Relaxed structures from a DFT study of H on As's site in GaAs (F-43m)

They can include metastable forms and reference structures, such as a clean host or a free molecule. Learned potentials proposed many of the starting structures, and made any amorphous part.

A periodic cell (As26Ga27H, charge -3, net moment 1 μB), relaxed in HSE06:
54
Lattice="-8.502 0 8.502 0 8.502 8.502 -8.502 8.502 0" pbc="T T T"
Ga -8.543 5.661 2.904
As -4.266 4.268 4.236
As -9.906 9.858 4.212
As -7.078 7.076 4.259
Ga -2.78 2.85 5.594
Ga -5.73 5.642 5.687
Ga -8.543 8.405 5.671
As -4.252 7.088 7.049
As -12.683 9.92 7.016
As -9.889 12.787 7.049
As -7.068 4.161 7.147
As -9.94 7.005 7.125
As -7.117 9.895 7.052
Ga -8.529 5.564 8.546
Ga -14.172 5.71 8.467
Ga -2.751 5.77 8.496
Ga -11.375 8.447 8.51
Ga -5.686 8.485 8.48
Ga -14.03 11.325 8.519
Ga -8.506 11.337 8.488
Ga -16.712 8.917 9.037
H -14.493 10.318 9.657
As -7.099 7.052 9.912
As -9.935 9.907 9.903
As -4.266 9.891 9.924
As -12.652 12.82 9.893
As -7.105 12.775 9.919
As -9.917 4.158 9.979
As -12.867 7.166 9.952
As -9.858 15.653 9.954
Ga -14.682 8.815 10.987
Ga -16.86 10.893 11.003
Ga -11.381 5.703 11.261
Ga -8.525 8.479 11.335
Ga -5.69 11.331 11.328
Ga -14.197 14.089 11.325
Ga -11.391 11.287 11.365
Ga -11.38 16.929 11.369
As -12.887 9.807 12.621
As -15.676 12.615 12.61
As -9.952 7.074 12.75
As -7.095 9.898 12.763
As -9.928 12.672 12.792
As -12.809 15.516 12.779
Ga -11.367 8.6 14.128
Ga -14.188 11.299 14.068
Ga -16.924 14.197 14.132
Ga -11.368 14.095 14.192
Ga -14.195 16.965 14.21
Ga -8.544 11.245 14.26
As -12.811 12.682 15.584
As -9.87 9.773 15.694
As -15.659 15.693 15.686
Ga -11.31 11.299 16.97

A periodic cell (As26Ga27H, charge -4), relaxed in HSE06:
54
Lattice="-8.502 0 8.502 0 8.502 8.502 -8.502 8.502 0" pbc="T T T"
Ga -5.676 2.848 2.837
As -4.25 4.299 4.234
As -7.109 7.109 4.226
As -9.862 9.922 4.177
Ga -2.752 2.852 5.574
Ga -5.731 5.693 5.656
Ga -8.564 8.44 5.657
As -12.652 9.929 6.984
As -7.077 4.201 7.107
As -9.929 7.015 7.125
As -4.251 7.093 7.065
As -7.118 9.904 7.067
As -9.91 12.802 7.073
Ga -14.092 11.272 8.441
Ga -11.255 2.815 8.518
Ga -14.148 5.724 8.482
Ga -11.379 8.444 8.512
Ga -5.677 8.499 8.497
Ga -8.513 11.35 8.499
Ga -11.335 14.204 8.541
Ga -8.532 5.568 8.562
Ga -16.643 8.861 9.049
H -14.718 10.047 9.227
As -7.094 7.062 9.927
As -9.935 9.906 9.915
As -4.248 9.901 9.944
As -12.761 12.726 9.912
As -7.103 12.785 9.928
As -9.909 15.613 9.933
As -9.85 4.149 10.042
As -12.86 7.189 9.98
Ga -14.752 8.882 10.949
Ga -16.64 10.872 10.988
Ga -11.348 5.716 11.231
Ga -8.53 8.477 11.36
Ga -11.422 11.255 11.382
Ga -14.224 14.083 11.368
Ga -8.573 14.166 11.397
Ga -11.341 16.943 11.387
As -12.917 9.787 12.646
As -15.699 12.673 12.692
As -9.96 7.087 12.784
As -7.082 9.903 12.768
As -9.946 12.657 12.787
As -12.787 15.52 12.771
Ga -14.183 11.325 14.088
Ga -11.351 8.64 14.163
Ga -11.364 14.094 14.204
Ga -16.912 14.226 14.178
Ga -14.177 16.953 14.21
Ga -8.548 11.247 14.26
As -12.78 12.676 15.62
As -9.829 9.775 15.74
As -15.641 15.689 15.686

A periodic cell (As26Ga27H, charge +2), relaxed in DD-RSH-CAM:
54
Lattice="-8.502 0 8.502 0 8.502 8.502 -8.502 8.502 0" pbc="T T T"
Ga -5.653 2.821 2.851
Ga -0.195 3.068 3.041
Ga -5.387 8.251 3.1
As -4.229 4.244 4.244
As -7.099 7.052 4.278
As -9.909 9.878 4.263
Ga -5.637 0.031 5.649
Ga -8.453 2.866 5.646
Ga -5.625 5.636 5.697
Ga -11.315 5.686 5.661
Ga -8.466 8.512 5.706
Ga -11.345 11.345 5.697
Ga -5.668 11.321 5.721
As -7.056 4.237 7.108
As -9.908 7.096 7.081
As -4.23 7.092 7.088
As -12.775 9.93 7.121
As -7.066 9.912 7.117
As -9.892 12.745 7.086
Ga -0.237 8.267 8.249
Ga -8.46 5.699 8.474
Ga -11.303 8.537 8.485
Ga -5.656 8.482 8.512
Ga -8.5 11.322 8.509
Ga -2.871 11.324 8.515
Ga -11.344 14.137 8.483
Ga -5.678 14.121 8.526
Ga -14.244 11.281 8.581
H -15.229 10.377 9.536
As -9.917 4.269 9.856
As -12.724 7.071 9.867
As -7.075 7.087 9.927
As -9.902 9.916 9.929
As -4.259 9.914 9.921
As -12.767 12.732 9.908
As -7.071 12.715 9.927
As -9.919 15.557 9.959
Ga -11.315 5.667 11.347
Ga -5.629 5.694 11.312
Ga -8.483 8.505 11.334
Ga -2.852 8.512 11.322
Ga -11.3 11.365 11.304
Ga -8.468 14.126 11.325
As -9.897 7.09 12.75
As -7.077 9.917 12.753
As -12.714 9.984 12.772
As -15.513 12.767 12.769
As -9.909 12.763 12.757
As -12.735 15.596 12.756
Ga -11.315 8.494 14.17
Ga -17 14.168 14.167
As -9.918 9.988 15.566
As -12.734 12.772 15.582
As -15.522 15.573 15.577

A periodic cell (As26Ga27H, charge +1, net moment 1 μB), relaxed in DD-RSH-CAM:
54
Lattice="-8.502 0 8.502 0 8.502 8.502 -8.502 8.502 0" pbc="T T T"
Ga -5.671 2.845 2.826
Ga -0.199 3.082 3.025
As -4.256 4.266 4.241
As -7.114 7.097 4.221
As -9.92 9.897 4.256
Ga -5.657 5.718 5.633
Ga -2.83 2.878 5.666
Ga -8.479 8.498 5.686
Ga -5.644 11.289 5.657
As -7.134 4.292 7.042
As -9.931 7.093 7.071
As -4.248 7.102 7.084
As -12.743 9.898 7.077
As -7.083 9.929 7.09
As -9.906 12.767 7.094
Ga -5.478 3.081 8.296
Ga -8.494 5.72 8.505
Ga -2.795 5.721 8.491
Ga -11.316 8.501 8.522
Ga -5.659 8.517 8.497
Ga -8.493 11.346 8.507
Ga -2.821 11.291 8.475
Ga -16.832 8.563 8.666
As -9.954 4.291 9.866
As -12.782 7.102 9.888
As -7.082 7.117 9.918
As -9.911 9.93 9.918
As -4.251 9.931 9.919
As -7.082 12.763 9.918
As -9.876 15.613 9.946
H -15.552 9.113 9.956
As -12.718 12.784 9.963
Ga -14.329 8.526 11.181
Ga -11.367 5.721 11.344
Ga -5.674 5.714 11.328
Ga -8.503 8.518 11.34
Ga -2.85 8.5 11.315
Ga -11.346 11.288 11.356
Ga -8.521 14.135 11.355
As -12.825 9.859 12.679
As -7.081 9.932 12.748
As -9.915 7.104 12.753
As -9.933 12.72 12.764
As -15.539 12.787 12.788
As -12.74 15.592 12.761
Ga -5.685 8.499 14.149
Ga -8.508 5.723 14.206
Ga -11.337 8.527 14.165
Ga -8.526 11.291 14.178
Ga -11.336 14.151 14.167
As -12.738 12.721 15.571
As -15.555 15.612 15.626
As -9.85 9.858 15.653
Ga -14.148 14.136 16.983

A periodic cell (As26Ga27H), relaxed in DD-RSH-CAM:
54
Lattice="-8.502 0 8.502 0 8.502 8.502 -8.502 8.502 0" pbc="T T T"
Ga -8.514 5.735 2.806
Ga -2.837 5.68 2.846
Ga -0.155 2.98 2.933
Ga -5.648 8.505 2.898
As -4.243 4.243 4.253
As -7.06 7.061 4.282
As -9.921 9.879 4.261
Ga -5.643 5.657 5.688
Ga -8.466 8.483 5.686
Ga -2.803 8.482 5.697
Ga -5.647 11.306 5.676
Ga -11.342 11.362 5.704
As -7.138 4.253 7.041
As -9.949 7.096 7.064
As -4.239 7.077 7.113
As -12.793 9.889 7.089
As -7.084 9.927 7.101
As -9.903 12.77 7.109
Ga -5.905 2.692 8.455
Ga -14.174 5.712 8.491
Ga -8.507 5.694 8.469
Ga -11.345 8.499 8.517
Ga -5.665 8.503 8.507
Ga -8.492 11.348 8.524
Ga -11.29 14.21 8.545
Ga -8.167 0.492 8.628
As -12.856 12.651 9.842
As -9.771 15.762 9.845
As -9.952 4.266 9.856
As -12.753 7.093 9.944
As -7.098 7.088 9.909
As -9.929 9.929 9.917
As -4.255 9.94 9.91
As -7.082 12.792 9.918
H -15.078 9.435 10.509
Ga -5.671 5.638 11.28
Ga -8.503 8.516 11.33
Ga -2.82 8.492 11.276
Ga -11.386 11.332 11.315
Ga -5.68 11.352 11.325
As -7.091 9.937 12.744
As -9.95 12.785 12.678
As -12.749 15.57 12.685
As -9.898 7.081 12.753
As -12.713 9.894 12.793
As -15.561 12.752 12.765
Ga -5.662 8.475 14.114
Ga -8.572 11.354 14.113
Ga -11.347 14.171 14.132
Ga -16.985 14.228 14.227
As -9.896 9.911 15.582
As -12.77 12.786 15.57
As -15.585 15.701 15.642
Ga -11.359 11.319 16.939

A periodic cell (As26Ga27H, charge -1, net moment 1 μB), relaxed in DD-RSH-CAM:
54
Lattice="-8.502 0 8.502 0 8.502 8.502 -8.502 8.502 0" pbc="T T T"
Ga -5.824 8.493 2.67
Ga -11.265 8.54 2.827
As -9.757 10.022 4.086
As -4.238 4.243 4.245
As -7.086 7.055 4.245
Ga -8.502 8.537 5.596
Ga -8.501 2.832 5.714
Ga -11.327 5.672 5.656
Ga -5.651 5.668 5.672
Ga -14.152 8.539 5.717
Ga -11.331 11.315 5.661
As -9.951 7.17 7.038
As -7.073 9.931 7.05
As -7.09 4.282 7.112
As -4.235 7.109 7.068
As -9.913 12.744 7.072
As -12.906 10.025 7.232
Ga -8.536 5.747 8.449
Ga -11.267 2.828 8.484
Ga -2.839 5.669 8.482
Ga -11.393 8.541 8.482
Ga -5.657 8.526 8.489
Ga -8.494 11.327 8.491
Ga -16.822 8.509 8.653
Ga -6.049 2.843 8.859
As -9.872 4.28 9.898
As -12.744 7.063 9.902
As -7.077 7.113 9.908
H -15.561 8.784 9.929
As -9.937 9.932 9.911
As -4.217 9.932 9.905
As -7.076 12.747 9.909
As -12.792 12.778 9.916
As -9.905 15.567 9.917
Ga -8.141 2.854 10.974
Ga -11.316 5.671 11.334
Ga -8.496 8.528 11.327
Ga -11.389 11.334 11.328
Ga -5.659 11.328 11.326
Ga -5.615 5.748 11.364
Ga -8.518 14.136 11.351
As -9.917 7.109 12.749
As -12.828 9.855 12.66
As -15.563 12.787 12.706
As -7.079 9.932 12.767
As -9.933 12.712 12.762
As -12.704 15.673 12.779
Ga -8.503 5.673 14.149
Ga -14.155 11.333 14.104
Ga -11.33 8.561 14.156
As -12.72 12.713 15.557
As -15.564 15.563 15.579
As -9.828 9.85 15.656
Ga -14.133 14.135 16.971

A periodic cell (As26Ga27H, charge -2), relaxed in DD-RSH-CAM:
54
Lattice="-8.502 0 8.502 0 8.502 8.502 -8.502 8.502 0" pbc="T T T"
Ga -5.653 2.835 2.821
Ga -11.252 8.532 2.847
Ga -8.512 5.667 2.856
As -9.726 10.008 4.075
As -4.229 4.269 4.219
As -7.102 7.12 4.234
Ga -2.825 2.784 5.6
Ga -5.656 5.721 5.606
Ga -8.552 8.515 5.639
Ga -8.477 2.852 5.702
Ga -11.32 5.683 5.711
Ga -14.17 8.517 5.713
As -9.929 12.713 7.043
As -7.084 4.352 7.056
As -4.229 7.101 7.069
As -9.962 7.157 7.136
As -7.07 9.928 7.057
As -12.908 10.023 7.2
Ga -2.866 5.62 8.476
Ga -14.132 5.708 8.525
Ga -8.56 5.677 8.521
Ga -11.45 8.544 8.533
Ga -5.652 8.523 8.499
Ga -8.496 11.325 8.492
Ga -8.428 16.904 8.504
Ga -11.196 2.883 8.589
Ga -6.053 2.895 8.736
H -15.844 8.915 9.591
As -7.063 7.091 9.921
As -9.941 9.935 9.925
As -4.202 9.93 9.916
As -12.795 12.732 9.917
As -7.085 12.76 9.912
As -9.948 15.533 9.888
As -12.89 7.224 10.009
As -9.724 4.171 10.073
Ga -16.177 11.036 10.88
Ga -11.343 5.688 11.235
Ga -14.55 8.86 11.249
Ga -8.501 8.507 11.329
Ga -11.38 11.326 11.379
Ga -14.108 14.213 11.383
As -9.934 7.078 12.731
As -15.522 12.689 12.681
As -12.754 9.861 12.775
As -7.079 9.928 12.757
As -9.928 12.743 12.776
As -12.697 15.654 12.79
Ga -8.507 5.58 14.056
Ga -11.274 8.551 14.197
Ga -14.084 11.364 14.183
As -15.601 15.482 15.5
As -9.825 9.903 15.661
As -12.686 12.747 15.665

A periodic cell (As26Ga27H, charge -3, net moment 1 μB), relaxed in DD-RSH-CAM:
54
Lattice="-8.502 0 8.502 0 8.502 8.502 -8.502 8.502 0" pbc="T T T"
Ga -8.542 5.667 2.904
As -4.266 4.272 4.234
As -9.898 9.868 4.203
As -7.068 7.083 4.253
Ga -2.777 2.852 5.591
Ga -5.731 5.642 5.687
Ga -8.542 8.406 5.665
As -4.251 7.09 7.045
As -12.685 9.923 7.016
As -7.117 9.897 7.049
As -9.887 12.791 7.046
As -7.069 4.159 7.148
As -9.939 7.005 7.126
Ga -14.174 5.718 8.467
Ga -2.746 5.775 8.494
Ga -11.379 8.446 8.513
Ga -5.685 8.486 8.479
Ga -14.041 11.317 8.528
Ga -8.506 11.339 8.488
Ga -8.532 5.56 8.551
Ga -16.699 8.925 9.033
H -14.495 10.297 9.684
As -7.099 7.052 9.912
As -9.936 9.908 9.904
As -4.262 9.893 9.923
As -12.652 12.821 9.89
As -7.105 12.78 9.919
As -9.847 15.665 9.943
As -9.914 4.152 9.993
As -12.876 7.176 9.963
Ga -14.688 8.817 10.986
Ga -16.845 10.887 10.991
Ga -11.381 5.707 11.258
Ga -8.526 8.478 11.337
Ga -5.69 11.332 11.326
Ga -14.201 14.084 11.327
Ga -11.395 11.284 11.368
Ga -11.377 16.929 11.369
As -12.896 9.796 12.613
As -15.689 12.608 12.603
As -9.953 7.073 12.753
As -7.095 9.899 12.763
As -9.926 12.671 12.791
As -12.812 15.515 12.779
Ga -11.367 8.603 14.125
Ga -14.189 11.298 14.06
Ga -16.917 14.198 14.13
Ga -11.369 14.092 14.193
Ga -14.199 16.964 14.214
Ga -8.547 11.239 14.264
As -12.815 12.679 15.587
As -9.865 9.757 15.701
As -15.673 15.701 15.694
Ga -11.302 11.297 16.97

A periodic cell (As26Ga27H, charge -4), relaxed in DD-RSH-CAM:
54
Lattice="-8.502 0 8.502 0 8.502 8.502 -8.502 8.502 0" pbc="T T T"
Ga -5.675 2.849 2.836
As -4.249 4.304 4.232
As -7.098 7.118 4.218
As -9.85 9.935 4.165
Ga -2.749 2.855 5.57
Ga -5.731 5.696 5.655
Ga -8.563 8.442 5.651
As -12.653 9.933 6.985
As -7.077 4.201 7.109
As -9.927 7.015 7.125
As -4.248 7.097 7.061
As -7.118 9.905 7.064
As -9.908 12.806 7.072
Ga -11.246 2.813 8.518
Ga -14.148 5.733 8.483
Ga -11.382 8.443 8.514
Ga -5.676 8.5 8.495
Ga -14.105 11.263 8.453
Ga -8.512 11.351 8.498
Ga -11.335 14.207 8.541
Ga -8.535 5.563 8.568
Ga -16.638 8.865 9.049
H -14.729 10.009 9.239
As -7.094 7.062 9.926
As -9.936 9.907 9.915
As -4.245 9.903 9.943
As -12.763 12.724 9.912
As -7.102 12.79 9.927
As -9.901 15.623 9.922
As -12.868 7.199 9.992
As -9.845 4.142 10.056
Ga -14.751 8.883 10.947
Ga -16.627 10.873 10.976
Ga -11.348 5.719 11.228
Ga -8.531 8.476 11.361
Ga -11.426 11.251 11.386
Ga -14.229 14.078 11.37
Ga -8.572 14.173 11.395
Ga -11.336 16.945 11.386
As -12.925 9.773 12.638
As -15.714 12.666 12.688
As -9.964 7.087 12.788
As -7.083 9.904 12.769
As -9.943 12.656 12.784
As -12.787 15.519 12.769
Ga -14.184 11.323 14.08
Ga -11.35 8.646 14.161
Ga -11.365 14.091 14.206
Ga -16.909 14.23 14.178
Ga -14.18 16.952 14.213
Ga -8.552 11.242 14.265
As -12.785 12.671 15.624
As -9.822 9.76 15.748
As -15.653 15.7 15.695

A periodic cell (As26Ga27H, charge +2), relaxed in HSE06:
54
Lattice="-8.502 0 8.502 0 8.502 8.502 -8.502 8.502 0" pbc="T T T"
Ga -0.271 3.103 3.07
Ga -5.373 8.212 3.111
As -4.254 4.25 4.228
As -7.139 7.056 4.239
As -9.941 9.867 4.247
Ga -2.831 2.855 5.651
Ga -5.654 5.67 5.651
Ga -8.479 8.52 5.694
Ga -2.785 8.485 5.699
Ga -5.672 11.318 5.688
As -7.146 4.267 7.033
As -12.738 9.868 7.044
As -9.925 7.093 7.059
As -4.252 7.084 7.072
As -7.076 9.92 7.094
As -9.915 12.754 7.071
Ga -5.415 3.101 8.215
Ga -8.491 5.716 8.492
Ga -2.805 5.695 8.475
Ga -11.291 8.52 8.504
Ga -5.657 8.501 8.492
Ga -8.503 11.341 8.484
Ga -2.858 11.294 8.459
Ga -5.708 14.14 8.46
Ga -16.937 8.566 8.556
H -16.014 9.503 9.484
As -9.951 4.267 9.836
As -12.745 7.056 9.844
As -7.082 7.102 9.905
As -9.894 9.92 9.911
As -4.259 9.922 9.906
As -7.086 12.74 9.9
As -9.898 15.609 9.899
As -12.727 12.768 9.951
Ga -11.333 5.67 11.332
Ga -5.678 5.705 11.311
Ga -8.495 8.502 11.329
Ga -2.863 8.479 11.287
Ga -11.298 11.317 11.317
Ga -5.671 11.335 11.315
Ga -8.525 14.139 11.279
As -9.913 7.084 12.735
As -7.08 9.922 12.728
As -9.919 12.758 12.742
As -12.751 15.585 12.74
As -12.702 9.945 12.788
As -15.542 12.771 12.765
Ga -5.701 8.48 14.126
Ga -8.526 11.295 14.13
Ga -11.34 14.169 14.149
Ga -8.509 5.699 14.185
As -9.886 9.907 15.604
As -12.748 12.758 15.568
As -15.591 15.612 15.596

A periodic cell (As26Ga27H, charge +2), relaxed in r2SCAN:
54
Lattice="-8.502 0 8.502 0 8.502 8.502 -8.502 8.502 0" pbc="T T T"
Ga -5.655 2.819 2.846
Ga -2.816 5.666 2.863
Ga -0.224 3.095 3.071
Ga -5.359 8.221 3.127
As -4.237 4.236 4.246
As -7.098 7.045 4.286
As -9.917 9.88 4.271
Ga -5.638 0.028 5.649
Ga -8.457 2.864 5.646
Ga -2.846 2.851 5.699
Ga -5.619 5.636 5.698
Ga -11.316 5.687 5.661
Ga -0.013 5.665 5.668
Ga -8.47 8.511 5.704
Ga -2.815 8.476 5.67
Ga -5.667 11.324 5.719
As -7.061 4.244 7.099
As -9.906 7.094 7.083
As -4.237 7.09 7.095
As -12.768 9.924 7.115
As -7.067 9.912 7.112
As -9.895 12.738 7.093
Ga -0.267 8.237 8.221
Ga -2.844 5.635 8.476
Ga -8.464 5.697 8.477
Ga -11.303 8.533 8.486
Ga -5.658 8.488 8.514
Ga -8.495 11.322 8.51
Ga -2.866 11.326 8.515
Ga -5.676 14.124 8.523
Ga -14.219 11.308 8.555
H -15.172 10.428 9.486
As -9.927 4.277 9.866
As -12.715 7.06 9.873
As -7.073 7.086 9.925
As -9.903 9.918 9.926
As -4.254 9.914 9.921
As -12.757 12.737 9.914
As -7.071 12.72 9.926
As -9.928 15.55 9.957
Ga -5.631 5.694 11.315
Ga -8.48 8.511 11.329
Ga -2.852 8.512 11.325
Ga -11.3 11.362 11.309
Ga -8.47 14.129 11.326
As -9.892 7.093 12.745
As -7.075 9.918 12.754
As -12.707 9.975 12.782
As -15.521 12.775 12.778
As -9.908 12.763 12.757
As -12.736 15.595 12.756
As -9.928 9.979 15.557
As -12.733 12.77 15.583
As -15.528 15.563 15.568

A periodic cell (As26Ga27H, charge +1, net moment 1 μB), relaxed in DD-RSH-CAM:
54
Lattice="-8.502 0 8.502 0 8.502 8.502 -8.502 8.502 0" pbc="T T T"
Ga -2.841 2.83 0.03
Ga -5.629 5.611 0.05
Ga -2.81 0.03 2.841
Ga -8.448 5.61 2.87
Ga -2.836 5.641 2.865
As -9.8 9.938 4.161
As -4.245 4.21 4.269
As -7.054 7.061 4.251
Ga -8.472 8.49 5.639
Ga -2.869 8.481 5.649
Ga -5.66 0.024 5.685
Ga -5.655 5.63 5.68
Ga -11.32 5.662 5.681
Ga -11.317 11.3 5.664
Ga -5.649 11.309 5.677
Ga -8.525 14.123 5.659
As -7.125 4.242 7.114
As -9.924 7.123 7.063
As -4.252 7.057 7.093
As -7.072 9.897 7.082
As -9.915 12.706 7.1
As -12.816 9.925 7.184
Ga -0.257 8.195 8.252
Ga -8.531 5.706 8.49
Ga -11.343 8.48 8.523
Ga -5.672 8.48 8.505
Ga -8.49 11.292 8.512
Ga -11.363 14.112 8.488
Ga -5.741 2.913 8.607
As -9.909 4.261 9.903
As -12.742 7.062 9.94
As -7.078 7.069 9.926
As -9.916 9.892 9.93
As -4.248 9.895 9.916
H -15.681 10.893 9.941
As -7.071 12.702 9.928
As -12.753 12.739 10
As -9.931 15.508 9.98
Ga -8.358 2.899 11.197
Ga -14.243 8.529 11.246
Ga -8.5 8.475 11.337
Ga -5.654 11.3 11.347
Ga -11.316 11.289 11.369
Ga -14.144 14.222 11.384
As -12.787 9.892 12.727
As -9.921 7.069 12.767
As -7.085 9.891 12.754
As -15.545 12.75 12.758
As -9.914 12.731 12.77
As -12.712 15.628 12.79
Ga -8.479 11.314 14.164
As -9.937 9.934 15.58
As -12.737 12.736 15.585
As -15.529 15.52 15.583

A periodic cell (As26Ga27H, charge +2), relaxed in r2SCAN:
54
Lattice="-8.502 0 8.502 0 8.502 8.502 -8.502 8.502 0" pbc="T T T"
Ga -0.258 3.092 3.058
Ga -5.377 8.218 3.107
As -4.255 4.25 4.228
As -7.14 7.057 4.237
As -9.937 9.869 4.244
Ga -2.83 2.856 5.65
Ga -5.653 5.673 5.65
Ga -8.48 8.521 5.694
Ga -5.673 11.32 5.686
As -7.142 4.265 7.035
As -12.739 9.871 7.048
As -9.924 7.091 7.06
As -4.252 7.085 7.073
As -7.075 9.921 7.093
As -9.915 12.753 7.072
Ga -5.427 3.09 8.227
Ga -8.489 5.716 8.495
Ga -2.806 5.696 8.475
Ga -11.289 8.522 8.504
Ga -5.657 8.504 8.492
Ga -8.501 11.342 8.485
Ga -2.857 11.297 8.461
Ga -5.706 14.143 8.461
Ga -16.942 8.562 8.552
H -16.024 9.487 9.485
As -9.95 4.265 9.84
As -12.746 7.058 9.845
As -7.081 7.104 9.905
As -9.893 9.922 9.912
As -4.258 9.923 9.906
As -7.084 12.74 9.9
As -12.73 12.764 9.948
As -9.9 15.606 9.9
Ga -11.333 5.674 11.334
Ga -5.679 5.704 11.311
Ga -8.494 8.504 11.329
Ga -2.863 8.482 11.287
Ga -11.298 11.319 11.316
Ga -5.671 11.334 11.315
Ga -8.524 14.139 11.278
As -9.912 7.087 12.736
As -7.08 9.922 12.729
As -9.918 12.757 12.743
As -12.75 15.583 12.74
As -12.704 9.947 12.786
As -15.546 12.768 12.763
Ga -5.698 8.483 14.127
Ga -8.524 11.296 14.131
Ga -11.34 14.169 14.149
Ga -8.51 5.701 14.186
Ga -11.288 8.488 14.201
As -9.886 9.908 15.604
As -12.748 12.757 15.569
As -15.589 15.612 15.595

A periodic cell (As26Ga27H, charge -1, atomic moments summing to 0.6 μB), relaxed in r2SCAN:
54
Lattice="-8.502 0 8.502 0 8.502 8.502 -8.502 8.502 0" pbc="T T T"
Ga -5.851 8.627 2.866
As -4.262 4.244 4.23
As -7.11 7.061 4.281
As -9.92 9.889 4.265
Ga -2.861 2.846 5.678
Ga -5.665 5.66 5.667
Ga -0.017 5.693 5.681
Ga -8.526 8.462 5.705
Ga -5.65 11.338 5.699
As -7.133 4.233 7.032
As -9.949 7.048 7.111
As -4.249 7.075 7.091
As -12.813 9.863 7.054
As -7.098 9.911 7.098
As -9.935 12.753 7.098
Ga -6.059 2.526 8.432
Ga -11.29 2.821 8.49
Ga -8.523 5.614 8.505
Ga -14.177 5.709 8.477
Ga -11.381 8.482 8.502
Ga -5.677 8.49 8.505
Ga -16.6 8.89 8.536
Ga -8.514 11.334 8.514
Ga -11.34 14.176 8.539
As -12.927 12.584 9.802
As -9.795 15.728 9.832
As -12.832 7.148 9.947
As -7.1 7.055 9.906
As -9.953 9.909 9.908
As -4.246 9.918 9.903
As -7.093 12.782 9.902
As -9.851 4.164 9.97
H -15.48 9.921 11.066
Ga -11.355 5.665 11.296
Ga -8.52 8.489 11.314
Ga -11.428 11.328 11.297
Ga -5.686 11.334 11.305
Ga -14.18 14.089 11.287
Ga -8.539 14.217 11.3
Ga -11.297 16.989 11.286
Ga -16.829 11.204 11.377
As -9.942 7.074 12.736
As -7.097 9.911 12.721
As -9.974 12.757 12.675
As -12.731 15.531 12.655
As -12.771 9.9 12.78
As -15.58 12.761 12.802
Ga -5.65 8.433 14.073
Ga -8.57 11.347 14.101
Ga -11.35 14.156 14.149
Ga -11.325 8.509 14.179
As -15.584 15.623 15.55
As -9.88 9.899 15.583
As -12.735 12.753 15.615
